Relaxed structures: TaPd6Bi

In TaPd6Bi, one Pd atom in 24 (next to 8 Pd and 4 Ta) was replaced by Cd or Pt. All runs used one cell of 32 atoms, in which the atoms and the lattice relaxed.

TaPd6Bi (P4/mmm), relaxed in HSE12s:
{"group": "P4/mmm", "cell": {"a": 3.987, "c": 8.116}, "sites": [["Bi", "1b", 0, 0, 0.5], ["Pd", "1c", 0.5, 0.5, 0], ["Pd", "1d", 0.5, 0.5, 0.5], ["Pd", "4i", 0, 0.5, 0.2284], ["Ta", "1a", 0, 0, 0]]}

Cd substituting for Pd (next to 8 Pd and 4 Ta) in TaPd6Bi (P4/mmm), 1 in 24, relaxed in r2SCAN:
{"group": "I4/mmm", "cell": {"a": 8.08, "c": 16.202}, "sites": [["Bi", "8f", 0.25, 0.25, 0.25], ["Cd", "2b", 0, 0, 0.5], ["Pd", "2a", 0, 0, 0], ["Pd", "4c", 0, 0.5, 0], ["Pd", "4d", 0, 0.5, 0.25], ["Pd", "4e", 0, 0, 0.252], ["Pd", "16n", 0, 0.2503, 0.1147], ["Pd", "16n", 0, 0.2516, 0.3879], ["Ta", "8h", 0.2408, 0.2408, 0]]}

Cd substituting for Pd (next to 8 Pd and 4 Ta) in TaPd6Bi (P4/mmm), 1 in 24, relaxed in PBEsol:
{"group": "I4/mmm", "cell": {"a": 8.024, "c": 16.046}, "sites": [["Bi", "8f", 0.25, 0.25, 0.25], ["Cd", "2b", 0, 0, 0.5], ["Pd", "2a", 0, 0, 0], ["Pd", "4c", 0, 0.5, 0], ["Pd", "4d", 0, 0.5, 0.25], ["Pd", "4e", 0, 0, 0.2517], ["Pd", "16n", 0, 0.2503, 0.1155], ["Pd", "16n", 0, 0.2517, 0.3868], ["Ta", "8h", 0.2413, 0.2413, 0]]}

Cd substituting for Pd (next to 8 Pd and 4 Ta) in TaPd6Bi (P4/mmm), 1 in 24, relaxed in HSE12s:
{"group": "I4/mmm", "cell": {"a": 8.059, "c": 16.118}, "sites": [["Bi", "8f", 0.25, 0.25, 0.25], ["Cd", "2b", 0, 0, 0.5], ["Pd", "2a", 0, 0, 0], ["Pd", "4c", 0, 0.5, 0], ["Pd", "4d", 0, 0.5, 0.25], ["Pd", "4e", 0, 0, 0.2518], ["Pd", "16n", 0, 0.2503, 0.115], ["Pd", "16n", 0, 0.2516, 0.3878], ["Ta", "8h", 0.2397, 0.2397, 0]]}

Cd substituting for Pd (next to 8 Pd and 4 Ta) in TaPd6Bi (P4/mmm), 1 in 24, relaxed in HSE06:
{"group": "I4/mmm", "cell": {"a": 8.068, "c": 16.145}, "sites": [["Bi", "8f", 0.25, 0.25, 0.25], ["Cd", "2a", 0, 0, 0], ["Pd", "2b", 0, 0, 0.5], ["Pd", "4c", 0, 0.5, 0], ["Pd", "4d", 0, 0.5, 0.25], ["Pd", "4e", 0, 0, 0.2481], ["Pd", "16n", 0, 0.2504, 0.3851], ["Pd", "16n", 0, 0.2516, 0.1123], ["Ta", "8h", 0.2401, 0.2401, 0.5]]}

Pt substituting for Pd (next to 8 Pd and 4 Ta) in TaPd6Bi (P4/mmm), 1 in 24, relaxed in r2SCAN:
{"group": "I4/mmm", "cell": {"a": 7.997, "c": 16.349}, "sites": [["Bi", "8f", 0.25, 0.25, 0.25], ["Pd", "2a", 0, 0, 0], ["Pd", "4c", 0, 0.5, 0], ["Pd", "4d", 0, 0.5, 0.25], ["Pd", "4e", 0, 0, 0.2478], ["Pd", "16n", 0, 0.2499, 0.1135], ["Pd", "16n", 0, 0.2503, 0.3854], ["Pt", "2b", 0, 0, 0.5], ["Ta", "8h", 0.2492, 0.2492, 0.5]]}

Pt substituting for Pd (next to 8 Pd and 4 Ta) in TaPd6Bi (P4/mmm), 1 in 24, relaxed in PBEsol:
{"group": "I4/mmm", "cell": {"a": 7.947, "c": 16.19}, "sites": [["Bi", "8f", 0.25, 0.25, 0.25], ["Pd", "2a", 0, 0, 0], ["Pd", "4c", 0, 0.5, 0], ["Pd", "4d", 0, 0.5, 0.25], ["Pd", "4e", 0, 0, 0.2484], ["Pd", "16n", 0, 0.2499, 0.1145], ["Pd", "16n", 0, 0.2503, 0.3847], ["Pt", "2b", 0, 0, 0.5], ["Ta", "8h", 0.2495, 0.2495, 0.5]]}

Pt substituting for Pd (next to 8 Pd and 4 Ta) in TaPd6Bi (P4/mmm), 1 in 24, relaxed in HSE12s:
{"group": "I4/mmm", "cell": {"a": 7.963, "c": 16.285}, "sites": [["Bi", "8f", 0.25, 0.25, 0.25], ["Pd", "2a", 0, 0, 0], ["Pd", "4c", 0, 0.5, 0], ["Pd", "4d", 0, 0.5, 0.25], ["Pd", "4e", 0, 0, 0.2481], ["Pd", "16n", 0, 0.2499, 0.1139], ["Pd", "16n", 0, 0.25, 0.3851], ["Pt", "2b", 0, 0, 0.5], ["Ta", "8h", 0.249, 0.249, 0.5]]}

Pt substituting for Pd (next to 8 Pd and 4 Ta) in TaPd6Bi (P4/mmm), 1 in 24, relaxed in HSE06:
{"group": "I4/mmm", "cell": {"a": 7.978, "c": 16.299}, "sites": [["Bi", "8f", 0.25, 0.25, 0.25], ["Pd", "2b", 0, 0, 0.5], ["Pd", "4c", 0, 0.5, 0], ["Pd", "4d", 0, 0.5, 0.25], ["Pd", "4e", 0, 0, 0.2522], ["Pd", "16n", 0, 0.2499, 0.3861], ["Pd", "16n", 0, 0.2501, 0.1149], ["Pt", "2a", 0, 0, 0], ["Ta", "8h", 0.2491, 0.2491, 0]]}
